Relaxed structures: Sc12FeAl3

One point defect at a time was put into Sc12FeAl3: Fe-on-Al antisite (site 2 of 2); Fe-on-Sc antisite (site 2 of 5). The perfect cell has 32 atoms. Its lattice was held, and the atoms relaxed.

Sc12FeAl3 (P4/mmm), spin-polarized, relaxed in r2SCAN:
{"group": "P4/mmm", "cell": {"a": 4.435, "c": 17.584}, "sites": [["Al", "1d", 0.5, 0.5, 0.5], ["Al", "2h", 0.5, 0.5, 0.2471], ["Fe", "1c", 0.5, 0.5, 0], ["Sc", "1a", 0, 0, 0], ["Sc", "1b", 0, 0, 0.5], ["Sc", "2g", 0, 0, 0.2489], ["Sc", "4i", 0, 0.5, 0.1191], ["Sc", "4i", 0, 0.5, 0.3733]]}

A neutral Fe-on-Al antisite (site 2 of 2) in Sc12FeAl3 (P4/mmm), 32-atom cell, spin-polarized, relaxed in r2SCAN:
{"group": "I4mm", "cell": {"a": 6.272, "c": 35.168}, "sites": [["Al", "2a", 0, 0, 0.2492], ["Al", "2a", 0, 0, 0.376], ["Al", "2a", 0, 0, 0.624], ["Al", "2a", 0, 0, 0.749], ["Al", "2a", 0, 0, 0.876], ["Fe", "2a", 0, 0, 0.0014], ["Fe", "2a", 0, 0, 0.1248], ["Fe", "2a", 0, 0, 0.498], ["Sc", "4b", 0, 0.5, 0.0008], ["Sc", "4b", 0, 0.5, 0.1244], ["Sc", "4b", 0, 0.5, 0.2495], ["Sc", "4b", 0, 0.5, 0.3751], ["Sc", "8c", 0.2459, 0.2459, 0.0619], ["Sc", "8c", 0.2461, 0.2461, 0.1856], ["Sc", "8c", 0.2493, 0.2493, 0.4401], ["Sc", "8c", 0.2495, 0.2495, 0.3128]]}

A neutral Fe-on-Al antisite (site 2 of 2) in Sc12FeAl3 (P4/mmm), 32-atom cell, spin-polarized, relaxed in PBEsol:
{"group": "I4mm", "cell": {"a": 6.165, "c": 34.582}, "sites": [["Al", "2a", 0, 0, 0.2495], ["Al", "2a", 0, 0, 0.3768], ["Al", "2a", 0, 0, 0.623], ["Al", "2a", 0, 0, 0.7488], ["Al", "2a", 0, 0, 0.8766], ["Fe", "2a", 0, 0, 0.0022], ["Fe", "2a", 0, 0, 0.1262], ["Fe", "2a", 0, 0, 0.4984], ["Sc", "4b", 0, 0.5, 0.0011], ["Sc", "4b", 0, 0.5, 0.1227], ["Sc", "4b", 0, 0.5, 0.2491], ["Sc", "4b", 0, 0.5, 0.3771], ["Sc", "8c", 0.2438, 0.2438, 0.184], ["Sc", "8c", 0.2452, 0.2452, 0.0599], ["Sc", "8c", 0.2494, 0.2494, 0.4427], ["Sc", "8c", 0.2497, 0.2497, 0.313]]}

A neutral Fe-on-Sc antisite (site 2 of 5) in Sc12FeAl3 (P4/mmm), 32-atom cell, spin-polarized, relaxed in r2SCAN:
{"group": "I4/mmm", "cell": {"a": 6.272, "c": 35.168}, "sites": [["Al", "4c", 0, 0.5, 0], ["Al", "8g", 0, 0.5, 0.1237], ["Fe", "2a", 0, 0, 0], ["Fe", "4d", 0, 0.5, 0.25], ["Sc", "2b", 0, 0, 0.5], ["Sc", "4e", 0, 0, 0.1243], ["Sc", "4e", 0, 0, 0.2496], ["Sc", "4e", 0, 0, 0.3779], ["Sc", "16m", 0.2424, 0.2424, 0.0592], ["Sc", "16m", 0.2488, 0.2488, 0.3116]]}

A neutral Fe-on-Sc antisite (site 2 of 5) in Sc12FeAl3 (P4/mmm), 32-atom cell, spin-polarized, relaxed in PBEsol:
{"group": "I4/mmm", "cell": {"a": 6.165, "c": 34.582}, "sites": [["Al", "4c", 0, 0.5, 0], ["Al", "8g", 0, 0.5, 0.1244], ["Fe", "2a", 0, 0, 0], ["Fe", "4d", 0, 0.5, 0.25], ["Sc", "2b", 0, 0, 0.5], ["Sc", "4e", 0, 0, 0.1255], ["Sc", "4e", 0, 0, 0.2498], ["Sc", "4e", 0, 0, 0.3761], ["Sc", "16m", 0.2418, 0.2418, 0.0582], ["Sc", "16m", 0.2492, 0.2492, 0.3093]]}
